Relaxed structures: Mg2SiO4

Biaxial strain was applied to Mg2SiO4 in the (001) plane. Positive strain is tensile. The atoms and the rest of the lattice relaxed, so that the only stress is the imposed one.

Mg2SiO4 (Cmc21), relaxed in MS0 (VASP):
{"group": "Cmc2_1", "cell": {"a": 2.766, "b": 9.381, "c": 9.365}, "sites": [["Mg", "4a", 0, 0.1088, 0.999], ["Mg", "4a", 0, 0.3612, 0.8313], ["O", "4a", 0, 0.0058, 0.7478], ["O", "4a", 0, 0.2477, 0.6395], ["O", "4a", 0, 0.2944, 0.3587], ["O", "4a", 0, 0.4554, 0.0225], ["Si", "4a", 0, 0.3732, 0.1859]]}

Mg2SiO4 (Cmc21), -1.2% biaxial strain in the (001) plane, relaxed in r2SCAN (our DFT code):
{"group": "Cmc2_1", "cell": {"a": 2.731, "b": 9.264, "c": 9.429}, "sites": [["Mg", "4a", 0, 0.1114, 0.0024], ["Mg", "4a", 0, 0.3622, 0.8319], ["O", "4a", 0, 0.0054, 0.7452], ["O", "4a", 0, 0.2494, 0.6393], ["O", "4a", 0, 0.2948, 0.358], ["O", "4a", 0, 0.4543, 0.0223], ["Si", "4a", 0, 0.3732, 0.1856]]}

Mg2SiO4 (Cmc21), -1.2% biaxial strain in the (001) plane, relaxed in PBEsol (our DFT code):
{"group": "Cmc2_1", "cell": {"a": 2.739, "b": 9.292, "c": 9.443}, "sites": [["Mg", "4a", 0, 0.1111, 0.0027], ["Mg", "4a", 0, 0.3619, 0.832], ["O", "4a", 0, 0.005, 0.7449], ["O", "4a", 0, 0.2496, 0.6392], ["O", "4a", 0, 0.2952, 0.3583], ["O", "4a", 0, 0.4542, 0.022], ["Si", "4a", 0, 0.3733, 0.1856]]}

Mg2SiO4 (Cmc21), -1.2% biaxial strain in the (001) plane, relaxed in MS0 (VASP):
{"group": "Cmc2_1", "cell": {"a": 2.733, "b": 9.269, "c": 9.428}, "sites": [["Mg", "4a", 0, 0.1113, 0.0015], ["Mg", "4a", 0, 0.3621, 0.832], ["O", "4a", 0, 0.0052, 0.7457], ["O", "4a", 0, 0.2494, 0.6395], ["O", "4a", 0, 0.2946, 0.3584], ["O", "4a", 0, 0.4549, 0.0221], ["Si", "4a", 0, 0.3734, 0.1856]]}

Mg2SiO4 (Cmc21), +1.2% biaxial strain in the (001) plane, relaxed in r2SCAN (our DFT code):
{"group": "Cmc2_1", "cell": {"a": 2.798, "b": 9.489, "c": 9.306}, "sites": [["Mg", "4a", 0, 0.1063, 0.9969], ["Mg", "4a", 0, 0.3604, 0.8306], ["O", "4a", 0, 0.0067, 0.7497], ["O", "4a", 0, 0.2457, 0.6395], ["O", "4a", 0, 0.2945, 0.3587], ["O", "4a", 0, 0.4552, 0.0231], ["Si", "4a", 0, 0.3727, 0.1863]]}

Mg2SiO4 (Cmc21), +1.2% biaxial strain in the (001) plane, relaxed in PBEsol (our DFT code):
{"group": "Cmc2_1", "cell": {"a": 2.806, "b": 9.518, "c": 9.317}, "sites": [["Mg", "4a", 0, 0.1062, 0.9974], ["Mg", "4a", 0, 0.3602, 0.8306], ["O", "4a", 0, 0.0065, 0.7494], ["O", "4a", 0, 0.2459, 0.6393], ["O", "4a", 0, 0.2948, 0.3591], ["O", "4a", 0, 0.4553, 0.0227], ["Si", "4a", 0, 0.3728, 0.1863]]}

Mg2SiO4 (Cmc21), +1.2% biaxial strain in the (001) plane, relaxed in MS0 (VASP):
{"group": "Cmc2_1", "cell": {"a": 2.799, "b": 9.494, "c": 9.307}, "sites": [["Mg", "4a", 0, 0.1057, 0.995], ["Mg", "4a", 0, 0.3603, 0.8307], ["O", "4a", 0, 0.0065, 0.7506], ["O", "4a", 0, 0.2456, 0.64], ["O", "4a", 0, 0.2942, 0.3592], ["O", "4a", 0, 0.4558, 0.023], ["Si", "4a", 0, 0.3727, 0.1862]]}

Mg2SiO4 (Cmc21), +2.4% biaxial strain in the (001) plane, relaxed in r2SCAN (our DFT code):
{"group": "Cmc2_1", "cell": {"a": 2.831, "b": 9.601, "c": 9.253}, "sites": [["Mg", "4a", 0, 0.1026, 0.9922], ["Mg", "4a", 0, 0.3592, 0.83], ["O", "4a", 0, 0.0069, 0.7526], ["O", "4a", 0, 0.2432, 0.6403], ["O", "4a", 0, 0.2948, 0.3594], ["O", "4a", 0, 0.4555, 0.0237], ["Si", "4a", 0, 0.3723, 0.1866]]}

Mg2SiO4 (Cmc21), +2.4% biaxial strain in the (001) plane, relaxed in PBEsol (our DFT code):
{"group": "Cmc2_1", "cell": {"a": 2.839, "b": 9.63, "c": 9.26}, "sites": [["Mg", "4a", 0, 0.1028, 0.9933], ["Mg", "4a", 0, 0.359, 0.83], ["O", "4a", 0, 0.0068, 0.7521], ["O", "4a", 0, 0.2435, 0.6399], ["O", "4a", 0, 0.295, 0.3597], ["O", "4a", 0, 0.4556, 0.0231], ["Si", "4a", 0, 0.3725, 0.1866]]}

Mg2SiO4 (Cmc21), +2.4% biaxial strain in the (001) plane, relaxed in MS0 (VASP):
{"group": "Cmc2_1", "cell": {"a": 2.832, "b": 9.606, "c": 9.256}, "sites": [["Mg", "4a", 0, 0.1014, 0.9894], ["Mg", "4a", 0, 0.3589, 0.8301], ["O", "4a", 0, 0.0066, 0.754], ["O", "4a", 0, 0.2428, 0.641], ["O", "4a", 0, 0.2945, 0.36], ["O", "4a", 0, 0.4561, 0.0237], ["Si", "4a", 0, 0.3723, 0.1865]]}

Mg2SiO4 (Cmc21), +2.4% biaxial strain in the (001) plane, other dimensions held, relaxed in r2SCAN (our DFT code):
{"group": "Cmc2_1", "cell": {"a": 2.831, "b": 9.601, "c": 9.365}, "sites": [["Mg", "4a", 0, 0.1025, 0.9913], ["Mg", "4a", 0, 0.3591, 0.8302], ["O", "4a", 0, 0.0067, 0.7523], ["O", "4a", 0, 0.2427, 0.6412], ["O", "4a", 0, 0.2951, 0.3589], ["O", "4a", 0, 0.4553, 0.0243], ["Si", "4a", 0, 0.3726, 0.1866]]}

Mg2SiO4 (Cmc21), +2.4% biaxial strain in the (001) plane, other dimensions held, relaxed in PBEsol (our DFT code):
{"group": "Cmc2_1", "cell": {"a": 2.839, "b": 9.63, "c": 9.378}, "sites": [["Mg", "4a", 0, 0.1026, 0.9923], ["Mg", "4a", 0, 0.3589, 0.8302], ["O", "4a", 0, 0.0066, 0.7518], ["O", "4a", 0, 0.2431, 0.6409], ["O", "4a", 0, 0.2954, 0.3592], ["O", "4a", 0, 0.4554, 0.0238], ["Si", "4a", 0, 0.3728, 0.1866]]}

Mg2SiO4 (Cmc21), +2.4% biaxial strain in the (001) plane, other dimensions held, relaxed in MS0 (VASP):
{"group": "Cmc2_1", "cell": {"a": 2.832, "b": 9.606, "c": 9.365}, "sites": [["Mg", "4a", 0, 0.1011, 0.988], ["Mg", "4a", 0, 0.3587, 0.8302], ["O", "4a", 0, 0.0063, 0.754], ["O", "4a", 0, 0.2421, 0.6419], ["O", "4a", 0, 0.2948, 0.3596], ["O", "4a", 0, 0.456, 0.0244], ["Si", "4a", 0, 0.3726, 0.1865]]}
